Relaxed structures: Co2Pd2Ni3

Films of Co2Pd2Ni3 with (11-20) faces were cut to different thicknesses. Each has the bulk's composition, and bare surfaces. The in-plane lattice was held at the bulk's, and all atoms relaxed.

Co2Pd2Ni3 (R3m), spin-polarized, relaxed in r2SCAN:
{"group": "R3m", "cell": {"a": 2.583, "c": 43.878}, "sites": [["Co", "3a", 0, 0, 0.4283], ["Co", "3a", 0, 0, 0.8519], ["Ni", "3a", 0, 0, 0.0055], ["Ni", "3a", 0, 0, 0.1401], ["Ni", "3a", 0, 0, 0.7167], ["Pd", "3a", 0, 0, 0.2899], ["Pd", "3a", 0, 0, 0.5676]]}

The (11-20) surface of Co2Pd2Ni3 (R3m), 3.9 Å film, spin-polarized, relaxed in r2SCAN:
21
Lattice="14.7024 0.0074 0 -0.4561 4.4509 0 0 0 15.5673" pbc="T T F"
Pd 10.265 0.364 6.362
Pd 12.457 3.37 6.388
Co 8.082 1.671 6.648
Ni 2.072 0.91 6.671
Ni -0.072 2.108 6.664
Ni 5.916 2.983 6.665
Co 3.782 4.184 6.704
Ni 6.168 0.744 7.784
Pd 12.541 1.118 7.784
Co 3.993 1.962 7.784
Pd 10.169 2.604 7.784
Ni 1.847 3.166 7.784
Co 7.871 3.901 7.784
Ni -0.29 4.35 7.784
Ni 2.072 0.91 8.896
Co 8.082 1.671 8.92
Ni -0.072 2.108 8.903
Ni 5.916 2.983 8.902
Co 3.782 4.184 8.863
Pd 10.265 0.364 9.205
Pd 12.457 3.37 9.179

The (11-20) surface of Co2Pd2Ni3 (R3m), 3.9 Å film, spin-polarized, relaxed in PBEsol:
21
Lattice="14.5411 -0.0002 0 -0.4534 4.4242 0 0 0 15.5673" pbc="T T F"
Pd 10.162 0.374 6.389
Pd 12.281 3.388 6.401
Ni 2.054 0.907 6.672
Co 7.992 1.671 6.678
Ni -0.057 2.111 6.662
Ni 5.87 2.895 6.663
Co 3.731 4.138 6.697
Ni 6.102 0.692 7.784
Pd 12.399 1.153 7.784
Co 3.95 1.917 7.784
Pd 10.056 2.604 7.784
Ni 1.844 3.132 7.784
Co 7.772 3.874 7.784
Ni -0.305 4.322 7.784
Ni 2.054 0.907 8.896
Co 7.992 1.671 8.889
Ni -0.057 2.111 8.906
Ni 5.87 2.895 8.904
Co 3.731 4.138 8.87
Pd 10.162 0.374 9.178
Pd 12.281 3.388 9.167

The (11-20) surface of Co2Pd2Ni3 (R3m), 5.1 Å film, spin-polarized, relaxed in r2SCAN:
28
Lattice="14.7024 0.0074 0 -0.4561 4.4509 0 0 0 16.851" pbc="T T F"
Pd 10.238 0.453 6.284
Pd 12.471 3.403 6.268
Ni -0.04 2.07 6.671
Ni 2.085 0.85 6.769
Co 8.083 1.724 6.772
Ni 5.944 2.943 6.76
Co 3.777 4.12 6.832
Ni 6.169 0.725 7.732
Pd 12.57 1.158 7.669
Co 3.98 1.908 7.729
Pd 10.18 2.694 7.673
Ni 1.813 3.093 7.729
Co 7.898 3.965 7.734
Ni -0.374 4.319 7.762
Ni 2.041 0.867 9.122
Co 8.126 1.74 9.117
Ni -0.146 2.093 9.089
Ni 5.941 2.951 9.119
Co 3.752 4.133 9.122
Pd 10.408 0.469 9.178
Pd 12.342 3.383 9.182
Co 4.005 1.895 10.019
Ni 6.172 0.718 10.091
Ni 1.857 3.075 10.082
Co 7.855 3.949 10.079
Ni -0.268 4.295 10.18
Pd 12.699 1.178 10.583
Pd 10.01 2.679 10.567

The (11-20) surface of Co2Pd2Ni3 (R3m), 5.1 Å film, spin-polarized, relaxed in PBEsol:
28
Lattice="14.5411 -0.0002 0 -0.4534 4.4242 0 0 0 16.851" pbc="T T F"
Pd 10.134 0.422 6.315
Pd 12.304 3.378 6.314
Ni -0.038 2.082 6.727
Ni 2.062 0.872 6.767
Co 7.976 1.71 6.77
Ni 5.868 2.912 6.771
Co 3.722 4.11 6.808
Ni 6.1 0.701 7.722
Pd 12.419 1.143 7.695
Pd 10.058 2.648 7.685
Ni 1.816 3.099 7.736
Co 3.948 1.894 7.759
Co 7.801 3.927 7.755
Ni -0.324 4.284 7.758
Ni 2.043 0.887 9.115
Co 8.028 1.715 9.096
Ni -0.098 2.071 9.093
Ni 5.873 2.913 9.129
Co 3.721 4.106 9.092
Pd 10.285 0.435 9.166
Pd 12.192 3.355 9.156
Co 3.949 1.898 10.043
Ni 6.095 0.7 10.08
Ni 1.835 3.084 10.084
Co 7.749 3.922 10.081
Ni -0.264 4.294 10.124
Pd 12.531 1.166 10.537
Pd 9.907 2.634 10.536

The (11-20) surface of Co2Pd2Ni3 (R3m), 6.4 Å film, spin-polarized, relaxed in r2SCAN:
35
Lattice="14.7024 0.0074 0 -0.4561 4.4509 0 0 0 18.1347" pbc="T T F"
Pd 10.18 0.393 6.268
Pd 12.527 3.459 6.264
Ni 0.001 2.138 6.658
Ni 2.093 0.881 6.761
Co 8.032 1.676 6.75
Ni 5.914 2.912 6.759
Co 3.778 4.139 6.805
Pd 12.568 1.209 7.592
Pd 10.176 2.645 7.599
Ni 6.162 0.694 7.815
Co 3.985 1.898 7.832
Ni 1.85 3.118 7.813
Co 7.852 3.903 7.81
Ni -0.307 4.355 7.776
Pd 10.37 0.406 9.067
Ni 2.033 0.895 9.067
Co 8.144 1.711 9.067
Ni -0.138 2.118 9.067
Ni 5.937 2.911 9.067
Pd 12.379 3.445 9.067
Co 3.755 4.123 9.067
Ni 6.162 0.694 10.32
Co 3.985 1.898 10.302
Ni 1.85 3.118 10.322
Co 7.852 3.903 10.325
Ni -0.307 4.355 10.359
Pd 12.568 1.209 10.543
Pd 10.176 2.645 10.536
Co 3.778 4.139 11.33
Ni 2.093 0.881 11.374
Co 8.032 1.676 11.384
Ni 5.914 2.912 11.375
Ni 0.001 2.138 11.477
Pd 10.18 0.393 11.867
Pd 12.527 3.459 11.871

The (11-20) surface of Co2Pd2Ni3 (R3m), 6.4 Å film, spin-polarized, relaxed in PBEsol:
35
Lattice="14.5411 -0.0002 0 -0.4534 4.4242 0 0 0 18.1347" pbc="T T F"
Pd 10.093 0.357 6.302
Pd 12.336 3.425 6.312
Ni -0.012 2.146 6.727
Ni 2.079 0.92 6.762
Co 7.943 1.636 6.758
Ni 5.846 2.88 6.762
Co 3.726 4.126 6.798
Pd 12.417 1.188 7.627
Pd 10.051 2.59 7.62
Ni 6.091 0.673 7.8
Co 3.947 1.899 7.839
Ni 1.836 3.136 7.808
Co 7.761 3.852 7.81
Ni -0.294 4.358 7.783
Pd 10.252 0.365 9.067
Ni 2.038 0.905 9.067
Co 8.047 1.667 9.067
Ni -0.086 2.133 9.067
Ni 5.885 2.883 9.067
Pd 12.233 3.413 9.067
Co 3.724 4.108 9.067
Ni 6.091 0.673 10.335
Co 3.947 1.899 10.295
Ni 1.836 3.136 10.326
Co 7.761 3.852 10.325
Ni -0.294 4.358 10.351
Pd 12.417 1.188 10.508
Pd 10.051 2.59 10.514
Co 3.726 4.126 11.337
Ni 2.079 0.92 11.373
Co 7.943 1.636 11.377
Ni -0.012 2.146 11.408
Ni 5.846 2.88 11.372
Pd 10.093 0.357 11.833
Pd 12.336 3.425 11.823
